Relaxed structures: AlBAs2

Hydrostatic pressure was applied to AlBAs2. The atoms and the lattice relaxed at each pressure.

AlBAs2 (R3m), relaxed in LDA (CP2K):
{"group": "R3m", "cell": {"a": 3.65, "c": 36.636}, "sites": [["Al", "3a", 0, 0, 0.5043], ["Al", "3a", 0, 0, 0.7447], ["As", "3a", 0, 0, 0.198], ["As", "3a", 0, 0, 0.4386], ["As", "3a", 0, 0, 0.6781], ["As", "3a", 0, 0, 0.9381], ["B", "3a", 0, 0, 0.2542], ["B", "3a", 0, 0, 0.994]]}

AlBAs2 (R3m), at 5 GPa, relaxed in r2SCAN (our DFT code):
{"group": "R3m", "cell": {"a": 3.628, "c": 36.511}, "sites": [["Al", "3a", 0, 0, 0.504], ["Al", "3a", 0, 0, 0.7446], ["As", "3a", 0, 0, 0.1979], ["As", "3a", 0, 0, 0.4387], ["As", "3a", 0, 0, 0.6783], ["As", "3a", 0, 0, 0.9381], ["B", "3a", 0, 0, 0.2542], ["B", "3a", 0, 0, 0.9941]]}

AlBAs2 (R3m), at 5 GPa, relaxed in PBEsol (our DFT code):
{"group": "R3m", "cell": {"a": 3.606, "c": 36.538}, "sites": [["Al", "3a", 0, 0, 0.504], ["Al", "3a", 0, 0, 0.7441], ["As", "3a", 0, 0, 0.1986], ["As", "3a", 0, 0, 0.4389], ["As", "3a", 0, 0, 0.6778], ["As", "3a", 0, 0, 0.9381], ["B", "3a", 0, 0, 0.2545], ["B", "3a", 0, 0, 0.994]]}

AlBAs2 (R3m), at 5 GPa, relaxed in r2SCAN+D3(BJ) (our DFT code):
{"group": "R3m", "cell": {"a": 3.611, "c": 36.397}, "sites": [["Al", "3a", 0, 0, 0.2555], ["Al", "3a", 0, 0, 0.4961], ["As", "3a", 0, 0, 0.0619], ["As", "3a", 0, 0, 0.3217], ["As", "3a", 0, 0, 0.5612], ["As", "3a", 0, 0, 0.802], ["B", "3a", 0, 0, 0.0058], ["B", "3a", 0, 0, 0.7458]]}

AlBAs2 (R3m), at 5 GPa, relaxed in LDA (CP2K):
{"group": "R3m", "cell": {"a": 3.584, "c": 36.191}, "sites": [["Al", "3a", 0, 0, 0.504], ["Al", "3a", 0, 0, 0.7443], ["As", "3a", 0, 0, 0.1983], ["As", "3a", 0, 0, 0.4387], ["As", "3a", 0, 0, 0.678], ["As", "3a", 0, 0, 0.9381], ["B", "3a", 0, 0, 0.2544], ["B", "3a", 0, 0, 0.9942]]}

AlBAs2 (R3m), at 10 GPa, relaxed in r2SCAN (our DFT code):
{"group": "R3m", "cell": {"a": 3.572, "c": 36.142}, "sites": [["Al", "3a", 0, 0, 0.2558], ["Al", "3a", 0, 0, 0.4962], ["As", "3a", 0, 0, 0.0619], ["As", "3a", 0, 0, 0.3218], ["As", "3a", 0, 0, 0.5612], ["As", "3a", 0, 0, 0.8018], ["B", "3a", 0, 0, 0.0058], ["B", "3a", 0, 0, 0.7456]]}

AlBAs2 (R3m), at 10 GPa, relaxed in PBEsol (our DFT code):
{"group": "R3m", "cell": {"a": 3.547, "c": 36.201}, "sites": [["Al", "3a", 0, 0, 0.2564], ["Al", "3a", 0, 0, 0.4963], ["As", "3a", 0, 0, 0.0618], ["As", "3a", 0, 0, 0.3223], ["As", "3a", 0, 0, 0.561], ["As", "3a", 0, 0, 0.8011], ["B", "3a", 0, 0, 0.0059], ["B", "3a", 0, 0, 0.7452]]}

AlBAs2 (R3m), at 10 GPa, relaxed in r2SCAN+D3(BJ) (our DFT code):
{"group": "R3m", "cell": {"a": 3.556, "c": 36.039}, "sites": [["Al", "3a", 0, 0, 0.5037], ["Al", "3a", 0, 0, 0.7441], ["As", "3a", 0, 0, 0.1983], ["As", "3a", 0, 0, 0.4389], ["As", "3a", 0, 0, 0.6781], ["As", "3a", 0, 0, 0.9382], ["B", "3a", 0, 0, 0.2545], ["B", "3a", 0, 0, 0.9942]]}

AlBAs2 (R3m), at 10 GPa, relaxed in LDA (CP2K):
{"group": "R3m", "cell": {"a": 3.529, "c": 35.827}, "sites": [["Al", "3a", 0, 0, 0.2561], ["Al", "3a", 0, 0, 0.4962], ["As", "3a", 0, 0, 0.0618], ["As", "3a", 0, 0, 0.3221], ["As", "3a", 0, 0, 0.5612], ["As", "3a", 0, 0, 0.8015], ["B", "3a", 0, 0, 0.0058], ["B", "3a", 0, 0, 0.7453]]}

AlBAs2 (R3m), at 15 GPa, relaxed in r2SCAN (our DFT code):
{"group": "R3m", "cell": {"a": 3.524, "c": 35.83}, "sites": [["Al", "3a", 0, 0, 0.2561], ["Al", "3a", 0, 0, 0.4964], ["As", "3a", 0, 0, 0.0618], ["As", "3a", 0, 0, 0.322], ["As", "3a", 0, 0, 0.5611], ["As", "3a", 0, 0, 0.8015], ["B", "3a", 0, 0, 0.0057], ["B", "3a", 0, 0, 0.7454]]}

AlBAs2 (R3m), at 15 GPa, relaxed in PBEsol (our DFT code):
{"group": "R3m", "cell": {"a": 3.492, "c": 35.963}, "sites": [["Al", "3a", 0, 0, 0.5033], ["Al", "3a", 0, 0, 0.7431], ["As", "3a", 0, 0, 0.1993], ["As", "3a", 0, 0, 0.4391], ["As", "3a", 0, 0, 0.6776], ["As", "3a", 0, 0, 0.9383], ["B", "3a", 0, 0, 0.2551], ["B", "3a", 0, 0, 0.9942]]}

AlBAs2 (R3m), at 15 GPa, relaxed in r2SCAN+D3(BJ) (our DFT code):
{"group": "R3m", "cell": {"a": 3.509, "c": 35.736}, "sites": [["Al", "3a", 0, 0, 0.5035], ["Al", "3a", 0, 0, 0.7438], ["As", "3a", 0, 0, 0.1985], ["As", "3a", 0, 0, 0.439], ["As", "3a", 0, 0, 0.678], ["As", "3a", 0, 0, 0.9382], ["B", "3a", 0, 0, 0.2547], ["B", "3a", 0, 0, 0.9943]]}

AlBAs2 (R3m), at 15 GPa, relaxed in LDA (CP2K):
{"group": "R3m", "cell": {"a": 3.476, "c": 35.585}, "sites": [["Al", "3a", 0, 0, 0.5034], ["Al", "3a", 0, 0, 0.7434], ["As", "3a", 0, 0, 0.1989], ["As", "3a", 0, 0, 0.439], ["As", "3a", 0, 0, 0.6777], ["As", "3a", 0, 0, 0.9383], ["B", "3a", 0, 0, 0.2549], ["B", "3a", 0, 0, 0.9943]]}

AlBAs2 (R3m), at 20 GPa, relaxed in r2SCAN (our DFT code):
{"group": "R3m", "cell": {"a": 3.482, "c": 35.563}, "sites": [["Al", "3a", 0, 0, 0.5034], ["Al", "3a", 0, 0, 0.7436], ["As", "3a", 0, 0, 0.1987], ["As", "3a", 0, 0, 0.439], ["As", "3a", 0, 0, 0.6779], ["As", "3a", 0, 0, 0.9382], ["B", "3a", 0, 0, 0.2548], ["B", "3a", 0, 0, 0.9943]]}

AlBAs2 (R3m), at 20 GPa, relaxed in PBEsol (our DFT code):
{"group": "R3m", "cell": {"a": 3.446, "c": 35.729}, "sites": [["Al", "3a", 0, 0, 0.503], ["Al", "3a", 0, 0, 0.7428], ["As", "3a", 0, 0, 0.1996], ["As", "3a", 0, 0, 0.4392], ["As", "3a", 0, 0, 0.6775], ["As", "3a", 0, 0, 0.9384], ["B", "3a", 0, 0, 0.2552], ["B", "3a", 0, 0, 0.9942]]}

AlBAs2 (R3m), at 20 GPa, relaxed in r2SCAN+D3(BJ) (our DFT code):
{"group": "R3m", "cell": {"a": 3.467, "c": 35.474}, "sites": [["Al", "3a", 0, 0, 0.2565], ["Al", "3a", 0, 0, 0.4966], ["As", "3a", 0, 0, 0.0618], ["As", "3a", 0, 0, 0.3221], ["As", "3a", 0, 0, 0.5609], ["As", "3a", 0, 0, 0.8012], ["B", "3a", 0, 0, 0.0057], ["B", "3a", 0, 0, 0.7451]]}

AlBAs2 (R3m), at 20 GPa, relaxed in LDA (CP2K):
{"group": "R3m", "cell": {"a": 3.43, "c": 35.371}, "sites": [["Al", "3a", 0, 0, 0.257], ["Al", "3a", 0, 0, 0.4968], ["As", "3a", 0, 0, 0.0616], ["As", "3a", 0, 0, 0.3224], ["As", "3a", 0, 0, 0.5609], ["As", "3a", 0, 0, 0.8007], ["B", "3a", 0, 0, 0.0057], ["B", "3a", 0, 0, 0.7449]]}
